Relaxed structures: NbCrN2

A uniaxial stress strained NbCrN2 along [100]. Positive strain is tensile. Indices refer to the conventional cell of the ordered crystal (P4/mmm). On the cubic axes of the simpler crystal in which Nb and Cr aren't told apart, [100] is of the type <110>. The atoms and the rest of the lattice relaxed, so that the only stress is the imposed one.

NbCrN2 (P4/mmm), -3% uniaxial strain along [100], spin-polarized, relaxed in PBEsol (VASP):
{"group": "Pmmm", "cell": {"a": 2.933, "b": 3.065, "c": 4.236}, "sites": [["Cr", "1a", 0, 0, 0], ["N", "1c", 0, 0, 0.5], ["N", "1f", 0.5, 0.5, 0], ["Nb", "1h", 0.5, 0.5, 0.5]]}

NbCrN2 (P4/mmm), -1.5% uniaxial strain along [100], spin-polarized, relaxed in PBEsol (VASP):
{"group": "Pmmm", "cell": {"a": 2.978, "b": 3.044, "c": 4.231}, "sites": [["Cr", "1a", 0, 0, 0], ["N", "1c", 0, 0, 0.5], ["N", "1f", 0.5, 0.5, 0], ["Nb", "1h", 0.5, 0.5, 0.5]]}

NbCrN2 (P4/mmm), +1.5% uniaxial strain along [100], spin-polarized, relaxed in PBEsol (VASP):
{"group": "Pmmm", "cell": {"a": 3.005, "b": 3.069, "c": 4.219}, "sites": [["Cr", "1a", 0, 0, 0], ["N", "1c", 0, 0, 0.5], ["N", "1f", 0.5, 0.5, 0], ["Nb", "1h", 0.5, 0.5, 0.5]]}

NbCrN2 (P4/mmm), +3% uniaxial strain along [100], spin-polarized, relaxed in PBEsol (VASP):
{"group": "Pmmm", "cell": {"a": 2.988, "b": 3.115, "c": 4.212}, "sites": [["Cr", "1a", 0, 0, 0], ["N", "1c", 0, 0, 0.5], ["N", "1f", 0.5, 0.5, 0], ["Nb", "1h", 0.5, 0.5, 0.5]]}

NbCrN2 (P4/mmm), +3% uniaxial strain along [100], other dimensions held, spin-polarized, relaxed in PBEsol (VASP):
{"group": "Pmmm", "cell": {"a": 3.024, "b": 3.115, "c": 4.225}, "sites": [["Cr", "1a", 0, 0, 0], ["N", "1c", 0, 0, 0.5], ["N", "1f", 0.5, 0.5, 0], ["Nb", "1h", 0.5, 0.5, 0.5]]}
